Computed properties of PbHg4S3Te2 (I4/mmm)

This crystal was built from PbCd4S3Te2 (I4/mmm; itself made from CdS by substitution) by replacing Cd by Hg.

The geometry is from r2SCAN (VASP, 450 eV cutoff) under symmetry constraints. Single-point runs followed with the hybrid HSE06 (VASP). Values from PBEsol (VASP) and the machine-learned potential MACE-MPA-0 follow a separate relaxation.

Computing times, on virtual CPUs of a shared Intel Xeon server
Method | k-points | One run
r2SCAN (VASP) | 7×7×7 | 4.4 min on 4 CPUs
PBEsol (VASP) | 7×7×7 | 5 min on 1 CPU
MS-PBEl (VASP) | 7×7×7 | 5.2 min on 4 CPUs
HSE06 (VASP) | 8×8×8 | 1.7 h on 16 CPUs
MACE-MPA-0 | n/a | under 1 s on 1 CPU
One run is the wall time to compute the 10-atom cell from scratch, at fixed geometry with those k-points, plus any analysis of its bands, orbitals and charges, which differs between methods. HSE06 (VASP) takes its exact exchange from every second k-point along each axis.

A machine-learned potential finds that this structure, once disturbed, distorts and gains at least 99 meV per atom. The formation energy's elemental references include the S8 molecule. HSE06 tends to make a metal's bands too wide and its moments too large, so a GGA is often nearer to measurement. The density of states is a broadened average over interpolated bands, and can be 20% or more from the value at the Fermi level itself.

{"space_group": "I4/mmm (No. 139)", "abc_angstrom": [4.163, 4.163, 29.203], "angles": [90, 90, 90], "sites": [["S", "4e", 0, 0, 0.0964], ["S", "2b", 0, 0, 0.5], ["Hg", "4e", 0, 0, 0.1908], ["Hg", "4e", 0, 0, 0.4051], ["Te", "4e", 0, 0, 0.3047], ["Pb", "2a", 0, 0, 0]]}

At 0 K, MACE-MPA-0 finds it unstable, with imaginary vibration at the zone centre (down to 61i cm⁻¹).

Method | Formation energy (eV/atom) | Volume per atom (Å³) | Density of states at E_F (states/eV per atom)
r2SCAN | −0.144 | 25.31 | 0.32
HSE06 | n/a | n/a | 0.24
PBEsol | −0.127 | 24.26 | 0.34
MACE-MPA-0 | −0.094 | 26.30 | n/a

It has no band gap in r2SCAN. It has none in HSE06 either.